Relaxed structures: AuCu6Ga

In AuCu6Ga, a fraction x of the Au atoms was replaced by Ag. Every composition used one cell of 16 atoms with 2 of these sites, and the atoms and the lattice relaxed.

AuCu6Ga (Amm2), relaxed in PBEsol (VASP):
{"group": "Amm2", "cell": {"a": 4.241, "b": 5.218, "c": 9.03}, "sites": [["Au", "2a", 0, 0, 0], ["Cu", "2a", 0, 0, 0.4986], ["Cu", "2b", 0.5, 0, 0.1725], ["Cu", "4d", 0, 0.2478, 0.2508], ["Cu", "4e", 0.5, 0.2412, 0.4137], ["Ga", "2b", 0.5, 0, 0.6667]]}

AgCu6Ga (Amm2), relaxed in PBEsol (VASP):
{"group": "Amm2", "cell": {"a": 4.235, "b": 5.209, "c": 8.997}, "sites": [["Ag", "2a", 0, 0, 0.9998], ["Cu", "2a", 0, 0, 0.4984], ["Cu", "2b", 0.5, 0, 0.1723], ["Cu", "4d", 0, 0.2475, 0.2506], ["Cu", "4e", 0.5, 0.2414, 0.414], ["Ga", "2b", 0.5, 0, 0.6669]]}
